Relaxed structures: BaPtAuAs2

In BaPtAuAs2, one Ba atom in 6 was replaced by Rb or Sr. All runs used one cell of 30 atoms, in which the atoms and the lattice relaxed.

BaPtAuAs2 (Cmme), relaxed in r2SCAN:
{"group": "Cmme", "cell": {"a": 6.525, "b": 6.534, "c": 10.298}, "sites": [["As", "4b", 0.25, 0, 0.5], ["As", "4g", 0, 0.25, 0.145], ["Au", "4a", 0.25, 0, 0], ["Ba", "4g", 0, 0.25, 0.7462], ["Pt", "4g", 0, 0.25, 0.3918]]}

BaPtAuAs2 (Cmme), relaxed in PBEsol:
{"group": "Cmme", "cell": {"a": 6.445, "b": 6.452, "c": 10.228}, "sites": [["As", "4b", 0.25, 0, 0.5], ["As", "4g", 0, 0.25, 0.1435], ["Au", "4a", 0.25, 0, 0], ["Ba", "4g", 0, 0.25, 0.7455], ["Pt", "4g", 0, 0.25, 0.3891]]}

Rb substituting for Ba in BaPtAuAs2 (Cmme), 1 in 6, relaxed in r2SCAN:
{"group": "Cmm2", "cell": {"a": 6.516, "b": 19.554, "c": 10.318}, "sites": [["As", "2a", 0, 0, 0.855], ["As", "2b", 0, 0.5, 0.1461], ["As", "4c", 0.25, 0.25, 0.5006], ["As", "4e", 0, 0.1669, 0.1451], ["As", "4e", 0, 0.3333, 0.8546], ["As", "8f", 0.249, 0.0832, 0.4987], ["Au", "4c", 0.25, 0.25, 0.0036], ["Au", "8f", 0.2483, 0.4177, 0.9987], ["Ba", "2b", 0, 0.5, 0.7455], ["Ba", "4e", 0, 0.1666, 0.7475], ["Ba", "4e", 0, 0.3345, 0.2533], ["Pt", "2a", 0, 0, 0.6094], ["Pt", "2b", 0, 0.5, 0.3927], ["Pt", "4e", 0, 0.1677, 0.3919], ["Pt", "4e", 0, 0.3336, 0.6085], ["Rb", "2a", 0, 0, 0.2511]]}

Rb substituting for Ba in BaPtAuAs2 (Cmme), 1 in 6, relaxed in PBEsol:
{"group": "Cmm2", "cell": {"a": 6.432, "b": 19.307, "c": 10.266}, "sites": [["As", "2a", 0, 0, 0.8573], ["As", "2b", 0, 0.5, 0.145], ["As", "4c", 0.25, 0.25, 0.5007], ["As", "4e", 0, 0.1666, 0.1438], ["As", "4e", 0, 0.333, 0.8559], ["As", "8f", 0.2489, 0.0832, 0.4989], ["Au", "4c", 0.25, 0.25, 0.0023], ["Au", "8f", 0.2476, 0.4171, 0.9988], ["Ba", "2b", 0, 0.5, 0.745], ["Ba", "4e", 0, 0.1665, 0.7465], ["Ba", "4e", 0, 0.3343, 0.2542], ["Pt", "2a", 0, 0, 0.6128], ["Pt", "2b", 0, 0.5, 0.39], ["Pt", "4e", 0, 0.1677, 0.389], ["Pt", "4e", 0, 0.3336, 0.6113], ["Rb", "2a", 0, 0, 0.2517]]}

Sr substituting for Ba in BaPtAuAs2 (Cmme), 1 in 6, relaxed in r2SCAN:
{"group": "Cmm2", "cell": {"a": 6.513, "b": 19.549, "c": 10.274}, "sites": [["As", "2a", 0, 0, 0.854], ["As", "2b", 0, 0.5, 0.1494], ["As", "4c", 0.25, 0.25, 0.5003], ["As", "4e", 0, 0.1657, 0.1432], ["As", "4e", 0, 0.3348, 0.8547], ["As", "8f", 0.2496, 0.0832, 0.5019], ["Au", "4c", 0.25, 0.25, 0.0036], ["Au", "8f", 0.2425, 0.4196, 0.995], ["Ba", "2a", 0, 0, 0.2537], ["Ba", "4e", 0, 0.167, 0.7477], ["Ba", "4e", 0, 0.3334, 0.254], ["Pt", "2a", 0, 0, 0.6102], ["Pt", "2b", 0, 0.5, 0.3956], ["Pt", "4e", 0, 0.1666, 0.3909], ["Pt", "4e", 0, 0.3341, 0.6094], ["Sr", "2b", 0, 0.5, 0.742]]}

Sr substituting for Ba in BaPtAuAs2 (Cmme), 1 in 6, relaxed in PBEsol:
{"group": "Cmm2", "cell": {"a": 6.433, "b": 19.312, "c": 10.211}, "sites": [["As", "2a", 0, 0, 0.8533], ["As", "2b", 0, 0.5, 0.1446], ["As", "4c", 0.25, 0.25, 0.4997], ["As", "4e", 0, 0.1656, 0.1437], ["As", "4e", 0, 0.3343, 0.858], ["As", "8f", 0.2498, 0.4168, 0.4985], ["Au", "4c", 0.25, 0.25, 0.9987], ["Au", "8f", 0.2454, 0.0813, 0.0029], ["Ba", "2b", 0, 0.5, 0.7451], ["Ba", "4e", 0, 0.1667, 0.7456], ["Ba", "4e", 0, 0.3332, 0.2537], ["Pt", "2a", 0, 0, 0.6081], ["Pt", "2b", 0, 0.5, 0.3876], ["Pt", "4e", 0, 0.166, 0.3882], ["Pt", "4e", 0, 0.3334, 0.6118], ["Sr", "2a", 0, 0, 0.2568]]}
